Relaxed structures: Bi4I3Br

In Bi4I3Br, one Bi atom in 12 (site 3 of 4) was replaced by Si, Te or Pb. All runs used one cell of 24 atoms, in which the atoms and the lattice relaxed.

Bi4I3Br (Cm), relaxed in PBE+D3(BJ) (VASP):
{"group": "Cm", "cell": {"a": 14.588, "b": 4.341, "c": 10.41, "beta": 110.62}, "sites": [["Bi", "2a", 0.1723, 0, 0.9825], ["Bi", "2a", 0.2095, 0, 0.2921], ["Bi", "2a", 0.2858, 0.5, 0.7039], ["Bi", "2a", 0.3239, 0.5, 0.0127], ["Br", "2a", 0.1399, 0, 0.6195], ["I", "2a", 0.0472, 0.5, 0.2285], ["I", "2a", 0.3728, 0.5, 0.3905], ["I", "2a", 0.4485, 0, 0.7703]]}

Si substituting for Bi (site 3 of 4) in Bi4I3Br (Cm), 1 in 12, spin-polarized, relaxed in PBE+D3(BJ) (VASP):
24
Lattice="7.2068 -6.4475 -0.3006 -7.2068 -6.4475 0.3006 3.2366 0 -9.8882" pbc="T T T"
Bi 7.865 -6.448 -9.947
Bi 0.726 -8.624 -9.636
Bi 0.726 -4.271 -9.636
I 3.184 -6.448 -7.709
I 3.203 -10.782 -7.6
I 3.203 -2.113 -7.6
Bi 5.349 -8.592 -7.125
Bi 5.349 -4.303 -7.125
Bi -1.794 -6.448 -6.769
Br 7.178 -6.448 -6.33
Br 0.037 -8.643 -6.033
Br 0.037 -4.252 -6.033
I 3.263 -8.362 -3.931
I 3.263 -4.533 -3.931
I -4.111 -6.448 -3.635
Bi -2.063 -8.656 -2.786
Si 5.07 -6.448 -2.802
Bi -2.063 -4.239 -2.786
I 0.073 -6.448 -2.27
I -0.059 -10.946 -2.247
I -0.059 -1.949 -2.247
Bi 2.533 -8.617 -0.278
Bi 2.533 -4.278 -0.278
Bi -4.604 -6.448 0.076

Te substituting for Bi (site 3 of 4) in Bi4I3Br (Cm), 1 in 12, relaxed in PBE+D3(BJ) (VASP):
24
Lattice="7.2537 -6.5079 -0.3428 -7.3517 -6.6133 0.319 3.3228 0.0055 -9.7929" pbc="T T T"
Bi 7.926 -6.514 -9.855
Bi 0.635 -4.384 -9.549
Bi 0.722 -8.751 -9.427
I 3.194 -10.976 -7.564
I 3.214 -6.514 -7.611
I 3.303 -2.168 -7.546
Bi 5.316 -8.75 -7.101
Bi 5.413 -4.378 -7.065
Bi -1.875 -6.598 -6.658
Br 7.266 -6.621 -6.454
Br -0.048 -4.384 -5.961
Br -0.109 -8.85 -5.928
I 2.946 -8.804 -3.94
I 3.312 -4.35 -3.881
I -4.222 -6.697 -3.563
Te 5.206 -6.458 -2.935
Bi -2.302 -4.379 -2.806
Bi -1.984 -8.718 -2.642
I 0.035 -6.444 -2.198
I 0.219 -10.754 -2.06
I -0.128 -2.171 -2.132
Bi 2.457 -8.731 -0.372
Bi 2.589 -4.261 -0.294
Bi -4.742 -6.619 0.105

Pb substituting for Bi (site 3 of 4) in Bi4I3Br (Cm), 1 in 12, spin-polarized, relaxed in PBE+D3(BJ) (VASP):
24
Lattice="7.1802 -6.5473 -0.2594 -7.1802 -6.5473 0.2594 3.167 0 -9.939" pbc="T T T"
Bi 7.843 -6.547 -9.849
Bi 0.641 -8.727 -9.691
Bi 0.641 -4.368 -9.691
I 3.046 -10.935 -7.708
I 3.045 -6.547 -7.717
I 3.046 -2.16 -7.708
Bi 5.17 -8.741 -7.169
Bi 5.17 -4.353 -7.169
Bi -1.967 -6.547 -6.896
Br 6.936 -6.547 -6.193
Br -0.17 -8.747 -6.076
Br -0.17 -4.348 -6.076
I 3.155 -8.81 -4.012
I 3.155 -4.285 -4.012
I -4.006 -6.547 -3.705
Pb 5.246 -6.547 -3.049
Bi -1.972 -8.746 -2.779
Bi -1.972 -4.349 -2.779
I 0.198 -10.845 -2.151
I 0.173 -6.547 -2.207
I 0.198 -2.25 -2.151
Bi 2.605 -8.705 -0.248
Bi 2.605 -4.39 -0.248
Bi -4.613 -6.547 0.016
